Relaxed structures: Sc2Ag3

One point defect at a time was put into Sc2Ag3: Sc vacancy; Sc-on-Ag antisite (next to 6 Ag and 8 Sc); N interstitial. The perfect cell has 25 atoms. Its lattice was held, and the atoms relaxed.

A neutral Sc vacancy in Sc2Ag3 (I4/mmm), 25-atom cell, relaxed in r2SCAN:
{"group": "I4", "cell": {"a": 7.816, "c": 15.67}, "sites": [["Ag", "2a", 0, 0, 0.1954], ["Ag", "2a", 0, 0, 0.4029], ["Ag", "2a", 0, 0, 0.6045], ["Ag", "8c", 0.0961, 0.7086, 0.1], ["Ag", "8c", 0.0976, 0.7034, 0.6977], ["Ag", "8c", 0.1041, 0.6834, 0.8986], ["Sc", "2a", 0, 0, 0.8085], ["Sc", "8c", 0.1014, 0.702, 0.2928], ["Sc", "8c", 0.1023, 0.7003, 0.5065]]}

A neutral Sc vacancy in Sc2Ag3 (I4/mmm), 25-atom cell, relaxed in PBEsol:
{"group": "I4", "cell": {"a": 7.768, "c": 15.402}, "sites": [["Ag", "2a", 0, 0, 0.1963], ["Ag", "2a", 0, 0, 0.4026], ["Ag", "2a", 0, 0, 0.6047], ["Ag", "8c", 0.0957, 0.7102, 0.0995], ["Ag", "8c", 0.097, 0.7029, 0.6979], ["Ag", "8c", 0.1041, 0.6831, 0.8986], ["Sc", "2a", 0, 0, 0.8087], ["Sc", "8c", 0.1018, 0.702, 0.2925], ["Sc", "8c", 0.1019, 0.7005, 0.507]]}

A neutral Sc-on-Ag antisite (next to 6 Ag and 8 Sc) in Sc2Ag3 (I4/mmm), 25-atom cell, relaxed in r2SCAN:
{"group": "I4/m", "cell": {"a": 7.816, "c": 15.67}, "sites": [["Ag", "4e", 0, 0, 0.1973], ["Ag", "8h", 0.1205, 0.6889, 0.5], ["Ag", "16i", 0.1001, 0.7033, 0.2963], ["Sc", "2a", 0, 0, 0], ["Sc", "4e", 0, 0, 0.397], ["Sc", "16i", 0.1045, 0.6912, 0.1081]]}

A neutral Sc-on-Ag antisite (next to 6 Ag and 8 Sc) in Sc2Ag3 (I4/mmm), 25-atom cell, relaxed in PBEsol:
{"group": "I4/m", "cell": {"a": 7.768, "c": 15.402}, "sites": [["Ag", "4e", 0, 0, 0.1977], ["Ag", "8h", 0.1175, 0.6938, 0.5], ["Ag", "16i", 0.1005, 0.7032, 0.2967], ["Sc", "2a", 0, 0, 0], ["Sc", "4e", 0, 0, 0.3962], ["Sc", "16i", 0.1028, 0.6917, 0.1077]]}

A neutral N interstitial in Sc2Ag3 (I4/mmm), 25-atom cell, relaxed in r2SCAN:
{"group": "C2/m", "cell": {"a": 11.054, "b": 15.67, "c": 7.816, "beta": 135.0}, "sites": [["Ag", "2c", 0, 0, 0.5], ["Ag", "4h", 0, 0.1971, 0.5], ["Ag", "4i", 0.1321, 0.5, 0.3825], ["Ag", "4i", 0.2049, 0, 0.113], ["Ag", "8j", 0.1032, 0.2963, 0.3051], ["Ag", "8j", 0.2043, 0.2054, 0.1023], ["N", "2b", 0, 0.5, 0], ["Sc", "4h", 0, 0.3875, 0.5], ["Sc", "8j", 0.0877, 0.1079, 0.2849], ["Sc", "8j", 0.1794, 0.4024, 0.0893]]}

A neutral N interstitial in Sc2Ag3 (I4/mmm), 25-atom cell, relaxed in PBEsol:
{"group": "C2/m", "cell": {"a": 10.986, "b": 15.402, "c": 7.768, "beta": 135.0}, "sites": [["Ag", "2c", 0, 0, 0.5], ["Ag", "4h", 0, 0.1968, 0.5], ["Ag", "4i", 0.131, 0.5, 0.38], ["Ag", "4i", 0.2063, 0, 0.115], ["Ag", "8j", 0.1033, 0.2965, 0.3058], ["Ag", "8j", 0.2042, 0.2051, 0.1026], ["N", "2b", 0, 0.5, 0], ["Sc", "4h", 0, 0.3877, 0.5], ["Sc", "8j", 0.0878, 0.1079, 0.2849], ["Sc", "8j", 0.1802, 0.4016, 0.0894]]}
